Computed properties of Au3InGe4 (P-3m1)

This crystal was built from Au3InSn4 (P-3m1; itself made from AuSn by substitution) by replacing Sn by Ge.

Method
VASP relaxed the cell in PBEsol, with PBE PAW potentials (Ge_d, In_d, Au), a 500 eV cutoff, Gaussian smearing of 0.1 eV. A copy was also relaxed with the machine-learned potential PET-MAD-S 1.6.

Computing times, on virtual CPUs of a shared server
Method | k-points | One run
PBEsol (VASP) | 9×9×2 | 4.8 min on 8 CPUs
LAK (VASP) | 9×9×2 | 18 min on 6 CPUs
PET-MAD-S 1.6 | n/a | under 1 s on 1 CPU
One run is the wall time to compute the 16-atom cell from scratch, at fixed geometry with those k-points, plus any analysis of its bands, orbitals and charges, which differs between methods.

The density of states is a broadened average over interpolated bands, and can be 20% or more from the value at the Fermi level itself.

Structure
The crystal is trigonal, P-3m1 (No. 164), with a = 4.059 Å, c = 23.100 Å. Its sites are In 2c (0, 0, 0.1315); Ge 2d (1/3, 2/3, 0.0496), 2d (2/3, 1/3, 0.2117), 2d (2/3, 1/3, 0.4415), 2d (1/3, 2/3, 0.3212); Au 2c (0, 0, 0.2614), 1a (0, 0, 0), 2c (0, 0, 0.3812), 1b (0, 0, 1/2).

Properties
Property | PBEsol | PET-MAD-S 1.6
Formation energy (eV/atom) | 0.057 | 0.144
Volume per atom (Å³) | 20.60 | 20.76
Bulk modulus (GPa) | n/a | 66
Density of states within 0.4 eV of E_F (states/eV per atom) | 0.41 | n/a

It has no band gap in PBEsol, and the states at the Fermi level are mainly Ge p and Au d.

Stability
At 0 K, PET-MAD-S 1.6 finds no imaginary vibration in a supercell of 64 atoms. In PBEsol it is unstable against its elements.